Relaxed structures: SrPbS2

In SrPbS2, every Pb atom was replaced by Ge or Sn. Each began in the structure of SrPbS2, and the atoms and the lattice relaxed within its symmetry.

SrPbS2 (R-3m), relaxed in r2SCAN (VASP):
{"group": "R-3m", "cell": {"a": 4.255, "c": 20.893}, "sites": [["Pb", "3b", 0, 0, 0.5], ["S", "6c", 0, 0, 0.2507], ["Sr", "3a", 0, 0, 0]]}

SrSnS2 (R-3m), relaxed in r2SCAN (VASP):
{"group": "R-3m", "cell": {"a": 4.215, "c": 20.684}, "sites": [["S", "6c", 0, 0, 0.2489], ["Sn", "3b", 0, 0, 0.5], ["Sr", "3a", 0, 0, 0]]}

SrSnS2 (R-3m), held on the lattice of SrPbS2, relaxed in r2SCAN (VASP):
{"group": "R-3m", "cell": {"a": 4.255, "c": 20.893}, "sites": [["S", "6c", 0, 0, 0.2489], ["Sn", "3b", 0, 0, 0.5], ["Sr", "3a", 0, 0, 0]]}
